Monoclinic CuGa2S3Br from first principles

The starting structure is a calculated one, made by putting other elements into a structure from the Materials Project or the Crystallography Open Database and relaxing it with the learned potential PET-OMat.

How was it computed?
The geometry is from r2SCAN (our DFT code, 500 eV cutoff) under symmetry constraints. Single-point runs followed with the hybrid HSE06 (our DFT code). Values from PBEsol (our DFT code) follow a separate relaxation.

Computing times, on virtual CPUs of a shared Intel Xeon server
Method | k-points | One run
r2SCAN (our DFT code) | 7×7×4 | 2.3 min on 1 CPU
PBEsol (our DFT code) | 7×7×4 | 1.7 min on 1 CPU
SCAN+rVV10 (VASP) | 7×7×4 | not given
r2SCAN+D3(BJ) (our DFT code) | 7×7×4 | 4.3 min on 2 CPUs
HSE06 (our DFT code) | 4×4×2 | 88 s on 1 CPU
DD-PBE0 (our DFT code) | 4×4×2 | 84 s on 1 CPU
One run is the wall time to compute the 7-atom cell from scratch, at fixed geometry with those k-points, plus any analysis of its bands, orbitals and charges, which differs between methods. One run of DD-PBE0 (our DFT code) leaves out the run for its permittivity.

The formation energy's elemental references include the Br2 molecule and the S8 molecule.

Where are the atoms?
data_CuGa2S3Br
_symmetry_space_group_name_H-M 'Cm'
_symmetry_Int_Tables_number 8
_cell_length_a 12.492
_cell_length_b 3.7
_cell_length_c 6.635
_cell_angle_alpha 90
_cell_angle_beta 98.89
_cell_angle_gamma 90
loop_
_atom_site_label
_atom_site_fract_x
_atom_site_fract_y
_atom_site_fract_z
S1 0.4522 0 0.8078
S2 0.7045 0 0.5486
S3 0.9561 0 0.3142
Cu1 0.001 0 0.999
Ga1 0.2681 0 0.7393
Ga2 0.5143 0 0.4969
Br1 0.2075 0 0.0561

What is known of its stability?
At 0 K, r2SCAN finds no imaginary vibration at the zone centre.

What does the calculation predict?
Property | r2SCAN | HSE06 | PBEsol
Band gap (eV) | 1.26 | 2.21 | 0.88
Formation energy (eV/atom) | −0.806 | n/a | −0.685
Volume per atom (Å³) | 21.64 | n/a | 21.11
Bulk modulus (GPa) | n/a | n/a | 46

In r2SCAN the gap is nearly direct; the valence edge is mainly Cu d and S p; the conduction edge is mainly Ga s and S s. Local-orbital PBEsol in the program CP2K has no result, as it failed a test of convergence.